Relaxed structures: SnSi2Ge3

In SnSi2Ge3, one Si atom in 8 (site 1 of 3) was replaced by B, Al or Bi. All runs used one cell of 24 atoms, in which the atoms and the lattice relaxed.

SnSi2Ge3 (P2), relaxed in PBEsol (GPAW):
{"group": "P2", "cell": {"a": 5.737, "b": 5.747, "c": 9.03, "beta": 108.51}, "sites": [["Ge", "1b", 0, 0.7831, 0.5], ["Ge", "1d", 0.5, 0.217, 0.5], ["Ge", "2e", 0.1835, 0.2434, 0.8427], ["Ge", "2e", 0.3407, 0.7566, 0.1573], ["Si", "1a", 0, 0, 0], ["Si", "1c", 0.5, 0.5, 0], ["Si", "2e", 0.3373, 0, 0.6746], ["Sn", "2e", 0.1669, 0.5, 0.3339]]}

B substituting for Si (site 1 of 3) in SnSi2Ge3 (P2), 1 in 8, relaxed in PBEsol (GPAW):
24
Lattice="1.7628 -5.35 5.7185 -1.7629 5.3538 5.722 -7.1239 -5.3801 -0.0017" pbc="T T T"
Ge -3.367 -2.779 1.105
Sn -4.403 -4.438 2.812
Sn -2.741 -0.924 2.847
Si -0.936 2.678 2.903
Ge -6.289 -3.5 4.322
Ge -0.795 -1.799 4.328
Ge -2.684 -5.393 4.49
Ge -4.328 0.185 4.617
Si -3.617 -7.248 5.729
Si -7.138 -5.327 5.725
Si -1.722 -3.554 5.719
Si -5.367 -1.73 5.701
B -3.478 1.799 5.708
Si -1.803 5.286 5.705
Ge -3.567 -2.672 6.982
Ge -1.904 1.062 6.967
Ge -5.408 -6.366 7.143
Ge 0.047 -4.387 7.133
Ge -7.171 -0.995 7.127
Si -0.932 2.646 8.522
Sn -4.396 -4.492 8.611
Sn -2.614 -0.875 8.573
Ge -6.375 -3.6 10.026
Ge -0.904 -2.008 10.196

Al substituting for Si (site 1 of 3) in SnSi2Ge3 (P2), 1 in 8, relaxed in PBEsol (GPAW):
24
Lattice="1.8044 -5.4212 5.7294 -1.8043 5.421 5.7292 -7.3506 -5.4697 0" pbc="T T T"
Ge -3.728 -2.731 1.242
Si -6.436 -8.187 2.883
Sn -4.605 -4.537 2.871
Sn -2.789 -0.928 2.865
Ge -6.555 -3.659 4.344
Ge -0.849 -1.864 4.324
Ge -2.749 -5.433 4.469
Ge -4.641 -0.073 4.497
Si -5.525 -10.855 5.724
Si -3.751 -7.24 5.733
Si -1.785 -3.609 5.731
Si -5.587 -1.908 5.724
Si -0.018 -0.033 5.733
Al -3.582 1.813 5.723
Ge -3.671 -2.736 6.987
Ge -5.583 -6.453 7.087
Ge 0.028 -4.439 7.133
Ge -7.384 -1.037 7.133
Ge -1.714 0.989 7.138
Si -6.431 -8.162 8.574
Sn -4.612 -4.57 8.586
Sn -2.724 -0.916 8.592
Ge -6.499 -3.573 10.081
Ge -0.758 -1.81 10.058

Bi substituting for Si (site 1 of 3) in SnSi2Ge3 (P2), 1 in 8, relaxed in PBEsol (GPAW):
24
Lattice="1.8514 -5.5453 5.8401 -1.8479 5.5234 5.8182 -7.2832 -5.5 0.0082" pbc="T T T"
Ge -3.84 -2.673 1.421
Sn -2.696 -0.9 2.921
Si -6.311 -8.248 2.979
Sn -4.595 -4.635 2.964
Ge -6.531 -3.68 4.433
Ge -0.806 -1.914 4.419
Ge -4.693 -0.193 4.425
Ge -2.705 -5.499 4.569
Si -3.691 -7.322 5.832
Si -1.739 -3.664 5.834
Si -5.572 -1.939 5.844
Si 0.01 -0.062 5.823
Bi -3.576 1.872 5.824
Si -5.394 -10.972 5.856
Ge -3.639 -2.782 7.088
Ge -5.508 -6.533 7.212
Ge 0.073 -4.51 7.242
Ge -7.367 -1.017 7.237
Ge -1.565 0.917 7.403
Si -6.306 -8.272 8.709
Sn -4.6 -4.603 8.714
Sn -2.769 -0.943 8.741
Ge -0.681 -1.688 10.092
Ge -6.438 -3.583 10.275
